Tetragonal TaAuNi2 from first principles

This crystal was built from TaRhNi2 (I4/mmm) by replacing Rh by Au.

How was it computed?
r2SCAN: meta-GGA DFT (our DFT code), gave the structure
HSE06: hybrid DFT (our DFT code), relaxed for itself
PBEsol: plane-wave DFT (our DFT code), relaxed for itself

Computing times, on virtual CPUs of a shared AMD EPYC server
Method | k-points | One run
r2SCAN (our DFT code) | 13×13×13 | 51 s on 1 CPU
r2SCAN (VASP) | 13×13×13 | not given
PBEsol (our DFT code) | 13×13×13 | 38 s on 1 CPU
rMS-RPBEl (VASP) | 13×13×13 | not given
r2SCAN (our DFT code, second run) | 13×13×13 | 31 s on 1 CPU
HSE06 (our DFT code) | 11×11×11 | 28 s on 8 CPUs
One run is the wall time to compute the 4-atom cell from scratch, at fixed geometry with those k-points, plus any analysis of its bands, orbitals and charges, which differs between methods.

A machine-learned potential finds that this structure, once disturbed, distorts and gains at least 36 meV per atom. The properties listed below are for a state with no moment on Ni. HSE06 tends to make a metal's bands too wide and its moments too large, so a GGA is often nearer to measurement. The density of states is a broadened average over interpolated bands, and can be 20% or more from the value at the Fermi level itself.

Where are the atoms?
The crystal is tetragonal (I4/mmm). Its primitive cell in JSON:
{"lattice_angstrom": [[-1.9737, 1.9737, 3.5214], [1.9737, -1.9737, 3.5214], [1.9737, 1.9737, -3.5214]], "species": ["Ni", "Ni", "Au", "Ta"], "fractional": [[0.75, 0.25, 0.5], [0.25, 0.75, 0.5], [0.5, 0.5, 0.0], [0.0, 0.0, 0.0]]}

What does the calculation predict?
Property | r2SCAN | HSE06 | PBEsol
Formation energy (eV/atom) | −0.154 | −0.131 | −0.211
Volume per atom (Å³) | 13.72 | 13.68 | 13.55
Bulk modulus (GPa) | n/a | n/a | 233
Density of states at E_F (states/eV per atom) | 0.94 | 0.65 | 1.03
Shear modulus (GPa) | n/a | n/a | 69

It has no band gap in r2SCAN, and the states at the Fermi level are mainly Ni d and Ta d. It has none in HSE06 either. The machine-learned potential MACE-MPA-0 disagrees on the shear modulus, giving 87 GPa.

What is known of its stability?
At 0 K, PBEsol finds no imaginary vibration at the zone centre, though the machine-learned potential MACE-MPA-0 finds it unstable, with imaginary vibration in a supercell of 32 atoms (down to 45i cm⁻¹).